LiZnAs (P4/nmm)

LiZnAs was derived from KZnAs (P4/nmm) by replacing K by Li.

We optimised the atoms and lattice with plane-wave HSE06 in VASP, keeping the symmetry. We then ran r2SCAN+rVV10 (VASP) on the result. For comparison we relaxed it with r2SCAN (VASP) and the machine-learned potential PET-MAD-S 1.6.

Computing times, on virtual CPUs of a shared Intel Xeon server
Method | k-points | One run
HSE06 (VASP) | 4×4×3 | 5.7 min on 4 CPUs
r2SCAN (VASP) | 7×7×4 | 2.6 min on 1 CPU
r2SCAN+rVV10 (VASP) | 7×7×4 | 3.3 min on 1 CPU
PET-MAD-S 1.6 | n/a | under 1 s on 1 CPU
One run is the wall time to compute the 6-atom cell from scratch, at fixed geometry with those k-points, plus any analysis of its bands, orbitals and charges, which differs between methods. Semilocal runs correct the energies, forces and stresses of HSE06 (VASP) for a coarse k-mesh, and a single run's time leaves them out.

The HSE06 k-mesh is coarse, which can put its gap about 0.05 eV off.

Tetragonal, P4/nmm (No. 129, origin choice 1), with a = 4.032 Å, c = 6.488 Å
Li 2c (1/2, 0, 0.353)
Zn 2a (0, 0, 0)
As 2c (0, 1/2, 0.245)

Property | Method and value
Band gap (eV) | HSE06 gives 1.47, r2SCAN gives 1.15, r2SCAN+rVV10 gives 1.13
Formation energy (eV/atom) | HSE06 gives −0.554, r2SCAN gives −0.564, PET-MAD-S 1.6 gives −0.564
Volume per atom (Å³) | HSE06 gives 17.58, r2SCAN gives 17.35, PET-MAD-S 1.6 gives 17.18
Bulk modulus (GPa) | PET-MAD-S 1.6 gives 48
Harmonic-mean electron mass (m_e) | r2SCAN gives 0.424
Harmonic-mean hole mass (m_e) | r2SCAN gives 0.29, r2SCAN+rVV10 gives 0.28
Shear modulus (GPa) | PET-MAD-S 1.6 gives 25
Debye temperature from elasticity (K) | PET-MAD-S 1.6 gives 294

In HSE06 the gap is indirect; the conduction edge is mainly Zn s. N12 in the program VASP disagrees on the harmonic-mean electron mass, giving 0.587 m_e. LDA in the program VASP disagrees on the band gap, giving 0.61 eV.

A sample of this composition has been made, with a cell that fits F-43m (Montag et al., 2015).

At 0 K, PBEsol in the program Quantum ESPRESSO finds no imaginary vibration at the zone centre.